Relaxed structures: Ge15Si

One point defect at a time was put into Ge15Si: Ge vacancy (site 1 of 15); Si-on-Ge antisite (site 8 of 15); Ge vacancy (site 15 of 15). The perfect cell has 32 atoms. Its lattice was held, and the atoms relaxed.

Ge15Si (Pm), relaxed in PBEsol (GPAW):
{"group": "Pm", "cell": {"a": 6.919, "b": 4.009, "c": 13.117, "beta": 90.01}, "sites": [["Ge", "1a", 0.1663, 0, 0.1559], ["Ge", "1a", 0.1665, 0, 0.3443], ["Ge", "1a", 0.4956, 0, 0.5954], ["Ge", "1a", 0.4992, 0, 0.9054], ["Ge", "1a", 0.4996, 0, 0.4079], ["Ge", "1a", 0.4997, 0, 0.0926], ["Ge", "1a", 0.8337, 0, 0.8443], ["Ge", "1a", 0.8338, 0, 0.6559], ["Ge", "1b", 0.0005, 0.5, 0.093], ["Ge", "1b", 0.0007, 0.5, 0.9061], ["Ge", "1b", 0.0008, 0.5, 0.4073], ["Ge", "1b", 0.004, 0.5, 0.5944], ["Ge", "1b", 0.3338, 0.5, 0.841], ["Ge", "1b", 0.6662, 0.5, 0.345], ["Ge", "1b", 0.6662, 0.5, 0.1558], ["Si", "1b", 0.3335, 0.5, 0.6556]]}

A neutral Ge vacancy (site 1 of 15) in Ge15Si (Pm), 32-atom cell, relaxed in PBEsol (GPAW):
31
Lattice="-6.9192 4.0089 -0.0006 6.9192 4.0089 0.0006 -0.0011 -4.0089 -13.1166" pbc="T T T"
Ge 0.031 -2.004 -11.931
Ge -3.441 0.007 -11.856
Ge 3.478 -0.007 -11.855
Ge -0.008 2.004 -11.797
Ge 2.307 -2.004 -10.965
Ge -1.126 -0.044 -10.955
Ge 5.793 0.044 -10.955
Ge 2.323 2.004 -11.017
Ge 2.327 2.004 -8.518
Ge -1.005 -0.235 -8.418
Ge -4.878 2.004 -8.447
Ge -1.005 4.243 -8.418
Ge -3.427 0.047 -7.804
Ge 3.492 -0.047 -7.804
Ge -0.037 2.004 -7.806
Ge -0.087 6.013 -5.763
Ge -0.025 2.004 -5.343
Ge -3.456 4.012 -5.338
Ge 3.464 4.006 -5.338
Ge 1.097 -0.073 -4.622
Si 4.633 2.004 -4.611
Ge 1.097 4.082 -4.622
Si -2.319 2.004 -4.542
Ge -2.315 2.004 -2.104
Ge -5.781 3.967 -2.102
Ge 1.139 4.051 -2.102
Ge -2.283 6.013 -2.142
Ge 0.008 2.004 -1.286
Ge -3.455 4.017 -1.235
Ge 3.464 4.001 -1.235
Ge -0.019 6.013 -1.161

A neutral Si-on-Ge antisite (site 8 of 15) in Ge15Si (Pm), 32-atom cell, relaxed in PBEsol (GPAW):
32
Lattice="-6.9192 4.0089 -0.0006 6.9192 4.0089 0.0006 -0.0011 -4.0089 -13.1166" pbc="T T T"
Ge 0.026 -2.004 -11.882
Ge -3.473 0.026 -11.887
Ge 3.446 -0.026 -11.887
Ge -0.004 2.004 -11.897
Si 2.308 -2.004 -11.076
Ge -1.151 0.001 -11.072
Ge 5.768 -0.001 -11.071
Ge 2.307 2.004 -11.072
Ge -1.153 0 -8.6
Ge -4.61 2.004 -8.636
Ge 2.309 2.004 -8.588
Ge -1.153 4.009 -8.6
Ge 0.001 -2.004 -7.784
Ge -3.459 0.006 -7.774
Ge 3.46 -0.006 -7.774
Ge -0.007 2.004 -7.773
Ge -0.031 2.004 -5.317
Ge -3.431 4.004 -5.311
Ge 3.488 4.014 -5.31
Ge -0.025 6.013 -5.327
Ge 1.15 0 -4.513
Si -2.308 2.004 -4.505
Si 4.611 2.004 -4.53
Ge 1.15 4.009 -4.513
Ge -2.31 2.004 -2.066
Ge -2.31 6.013 -2.094
Ge -5.768 4.009 -2.043
Ge 1.151 4.009 -2.042
Ge 0 2.004 -1.223
Ge -3.457 4.015 -1.232
Ge 3.462 4.003 -1.231
Ge -0.007 6.013 -1.234

A neutral Ge vacancy (site 15 of 15) in Ge15Si (Pm), 32-atom cell, relaxed in PBEsol (GPAW):
31
Lattice="-6.9192 4.0089 -0.0006 6.9192 4.0089 0.0006 -0.0011 -4.0089 -13.1166" pbc="T T T"
Ge 3.458 0 -11.864
Ge -0.144 -1.752 -11.706
Ge -3.172 0 -11.713
Ge -0.144 1.752 -11.706
Ge 2.292 -2.034 -11.114
Ge 5.805 0 -11.121
Ge 2.292 2.034 -11.114
Ge -1.164 0 -9.054
Ge -4.609 2.011 -8.63
Ge 2.31 1.998 -8.629
Ge -1.159 4.009 -8.635
Ge -0.038 -1.942 -7.882
Ge -3.399 0 -7.867
Ge -0.038 1.942 -7.882
Ge 3.458 0 -7.763
Ge -0.038 1.957 -5.38
Ge 3.52 4.009 -5.36
Ge -0.038 6.061 -5.38
Ge -3.443 4.009 -5.301
Ge 1.138 4.009 -4.603
Si -2.302 2.008 -4.512
Si 4.618 2.001 -4.511
Ge 1.149 0 -4.422
Ge -2.297 2.006 -2.069
Ge 1.139 4.009 -2.082
Ge -2.297 6.012 -2.069
Ge -5.77 4.009 -1.891
Ge 3.456 4.009 -1.221
Ge -0.021 2.049 -1.101
Ge -3.405 4.009 -1.11
Ge -0.021 5.969 -1.101
